Relaxed structures: SnSi2C3

In SnSi2C3, one C atom in 15 (4-fold site) was replaced by B, N or P. All runs used one cell of 30 atoms, in which the atoms and the lattice relaxed.

B substituting for C (4-fold site) in SnSi2C3 (Imm2), 1 in 15, spin-polarized, relaxed in PBE (VASP):
30
Lattice="4.826 -4.9271 2.3332 -4.826 -4.9271 -2.3332 6.4341 0 -4.6654" pbc="T T T"
Sn 0.02 -4.927 -5.773
Sn 3.203 -4.927 -5.78
C 6.434 -6.707 -4.55
C 6.434 -3.147 -4.55
C 3.231 -6.748 -4.541
C 3.231 -3.106 -4.541
Si 1.616 -6.601 -3.491
Si 4.83 -6.605 -3.476
Si 8.049 -6.608 -3.485
Si 1.616 -3.253 -3.491
Si 4.83 -3.249 -3.476
Si 8.049 -3.246 -3.485
C -1.631 -4.927 -2.612
C 1.608 -4.927 -2.594
C 4.828 -4.927 -2.582
C 8.064 -4.927 -2.593
C 1.617 -8.019 -2.244
C 4.822 -8.033 -2.201
C 1.617 -1.835 -2.244
C 4.822 -1.822 -2.201
Si 3.201 -8.174 -1.166
Si -0.003 -8.117 -1.178
Sn -0.013 -4.927 -1.159
Si -0.003 -1.737 -1.178
Si 3.201 -1.681 -1.166
Sn 3.218 -4.927 -1.14
Sn 6.441 -4.927 -1.144
C 3.198 -6.767 0.099
C 3.198 -3.087 0.099
B 4.825 -4.927 2.031

N substituting for C (4-fold site) in SnSi2C3 (Imm2), 1 in 15, relaxed in PBE (VASP):
30
Lattice="4.8244 -4.8659 2.3188 -4.8244 -4.8659 -2.3188 6.4362 0 -4.6453" pbc="T T T"
Sn 0.013 -4.866 -5.752
Sn 3.205 -4.866 -5.75
C 3.216 -6.674 -4.519
C 6.441 -6.697 -4.526
C 3.216 -3.058 -4.519
C 6.441 -3.034 -4.526
Si 1.603 -6.521 -3.467
Si 4.832 -6.52 -3.473
Si 8.054 -6.521 -3.477
Si 1.603 -3.211 -3.467
Si 4.832 -3.211 -3.473
Si 8.054 -3.211 -3.477
C -1.652 -4.866 -2.566
C 1.595 -4.866 -2.576
C 4.847 -4.866 -2.584
C 8.088 -4.866 -2.585
C 1.606 -7.94 -2.203
C 4.819 -7.926 -2.198
C 1.606 -1.791 -2.203
C 4.819 -1.806 -2.198
Si 0.003 -8.084 -1.184
Sn 3.22 -4.866 -1.167
Sn 6.462 -4.866 -1.16
Si 0.003 -1.648 -1.184
Si 3.207 -8.079 -1.148
Sn -0.019 -4.866 -1.145
Si 3.207 -1.653 -1.148
C 3.22 -6.657 0.115
C 3.22 -3.075 0.115
N 4.829 -4.866 1.958

P substituting for C (4-fold site) in SnSi2C3 (Imm2), 1 in 15, relaxed in PBE (VASP):
30
Lattice="4.8922 -4.9744 2.3348 -4.8922 -4.9744 -2.3348 6.5206 0 -4.6648" pbc="T T T"
Sn -0.2 -4.974 -5.652
Sn 3.459 -4.974 -5.659
C 3.279 -6.845 -4.534
C 6.525 -6.766 -4.546
C 6.525 -3.183 -4.546
C 3.279 -3.104 -4.534
Si 1.648 -6.655 -3.508
Si 4.898 -6.669 -3.473
Si 8.152 -6.654 -3.482
Si 1.648 -3.294 -3.508
Si 4.898 -3.28 -3.473
Si 8.152 -3.294 -3.482
C -1.616 -4.974 -2.626
C 1.659 -4.974 -2.617
C 4.87 -4.974 -2.602
C 8.128 -4.974 -2.598
C 1.636 -8.08 -2.254
C 1.636 -1.869 -2.254
C 4.892 -8.084 -2.185
C 4.892 -1.865 -2.185
Si -0.005 -8.027 -1.276
Si -0.005 -1.921 -1.276
Si 3.236 -8.26 -1.166
Sn 0.033 -4.974 -1.187
Sn 3.264 -4.974 -1.154
Sn 6.481 -4.974 -1.163
Si 3.236 -1.689 -1.166
C 3.232 -6.839 0.095
C 3.232 -3.11 0.095
P 4.892 -4.974 2.11
